Relaxed structures: Ti3GaAl2

The outermost plane of Al on both faces of a (100) film of Ti3GaAl2 was replaced by Ge, In or Sn. The film has 12 atoms in its cell. They relaxed, at the in-plane lattice that an earlier step gave it.

A (100) film of Ti3GaAl2, about 8 Å thick ({112} on the underlying tetragonal axes), relaxed in PBEsol (VASP):
12
Lattice="5.6188 0 0 0 3.9322 0 0 0 20.0351" pbc="T T F"
Al 0.156 0 6.458
Ti 2.954 0 6.593
Ga 4.349 1.966 7.839
Ti 1.566 1.966 7.95
Ti 0.098 0 9.274
Al 2.924 0 9.318
Al 1.514 1.966 10.718
Ti 4.34 1.966 10.761
Ti 2.872 0 12.085
Ga 0.088 0 12.196
Ti 1.484 1.966 13.442
Al 4.281 1.966 13.577

A (100) film of Ti3GaAl2, about 8 Å thick ({112} on the underlying tetragonal axes), with Ge for the outermost Al, relaxed in PBEsol (VASP):
12
Lattice="5.6188 0 0 0 3.9322 0 0 0 20.1202" pbc="T T F"
Ge 0.158 0 6.533
Ti 2.984 0 6.636
Ga 4.35 1.966 7.911
Ti 1.566 1.966 7.976
Ti 0.106 0 9.34
Al 2.919 0 9.366
Al 1.519 1.966 10.754
Ti 4.332 1.966 10.78
Ti 2.872 0 12.144
Ga 0.088 0 12.209
Ti 1.454 1.966 13.484
Ge 4.28 1.966 13.587

A (100) film of Ti3GaAl2, about 8 Å thick ({112} on the underlying tetragonal axes), with In for the outermost Al, relaxed in PBEsol (VASP):
12
Lattice="5.6188 0 0 0 3.9322 0 0 0 20.1202" pbc="T T F"
In 0.189 0 6.195
Ti 3.017 0 6.634
Ga 4.34 1.966 7.933
Ti 1.586 1.966 7.985
Ti 0.102 0 9.302
Al 2.928 0 9.365
Al 1.51 1.966 10.755
Ti 4.336 1.966 10.818
Ti 2.852 0 12.135
Ga 0.098 0 12.188
Ti 1.421 1.966 13.486
In 4.249 1.966 13.926

A (100) film of Ti3GaAl2, about 8 Å thick ({112} on the underlying tetragonal axes), with Sn for the outermost Al, relaxed in PBEsol (VASP):
12
Lattice="5.6188 0 0 0 3.9322 0 0 0 20.1202" pbc="T T F"
Sn 0.207 0 6.239
Ti 3.026 0 6.63
Ga 4.36 1.966 7.932
Ti 1.609 1.966 7.989
Ti 0.112 0 9.32
Al 2.935 0 9.368
Al 1.503 1.966 10.752
Ti 4.326 1.966 10.8
Ti 2.829 0 12.131
Ga 0.078 0 12.188
Ti 1.412 1.966 13.491
Sn 4.231 1.966 13.881
